Crystal record: Mo4SOSe3Te3 (Pm)

Mo4SOSe3Te3 was derived from Mo4S2Se3Te3 (Pm; itself made from MoTe2 by substitution) by replacing 50% of the S by O in an ordered pattern.

VASP relaxed the cell in rev-vdW-DF2, with PBE PAW potentials (O, S, Se, Mo_sv, Te), a 520 eV cutoff, Gaussian smearing of 0.1 eV. That geometry also served for r2SCAN (GPAW).

Computing times, on virtual CPUs of a shared server
Method | k-points | One run
rev-vdW-DF2 (VASP) | 5×9×2 | not given
r2SCAN (GPAW) | 5×9×2 | 10 min on 8 CPUs
One run is the wall time to compute the 12-atom cell from scratch, at fixed geometry with those k-points, plus any analysis of its bands, orbitals and charges, which differs between methods.

The density of states is a broadened average over interpolated bands, and can be 20% or more from the value at the Fermi level itself. The formation energy's elemental references include the S8 molecule.

The crystal is monoclinic (Pm). Its primitive cell in fractional coordinates:
a, b, c = 5.792, 3.298, 13.389 Å; α, β, γ = 90°, 92.78°, 90°
O 0.5715 0 0.0688
S 0.1022 0 0.4004
Se 0.5976 0.5 0.3499
Se 0.4668 0 0.6307
Se 0.9653 0.5 0.6016
Mo 0.337 0.5 0.4972
Mo 0.7273 0 0.4851
Mo 0.188 0 0.0209
Mo 0.7402 0.5 0.0224
Te 0.3671 0.5 0.878
Te 0.0725 0.5 0.1739
Te 0.8644 0 0.8711

Formation energy (eV/atom): rev-vdW-DF2 gives −0.567
Volume per atom (Å³): rev-vdW-DF2 gives 21.29
Density of states within 0.4 eV of E_F (states/eV per atom): rev-vdW-DF2 gives 0.33, r2SCAN gives 0.27

It has no band gap in rev-vdW-DF2.

Its rev-vdW-DF2 energy of mixing from Mo4S2Se3Te3 and Mo4O2Se3Te3 in the Pm structure is +4 meV/atom.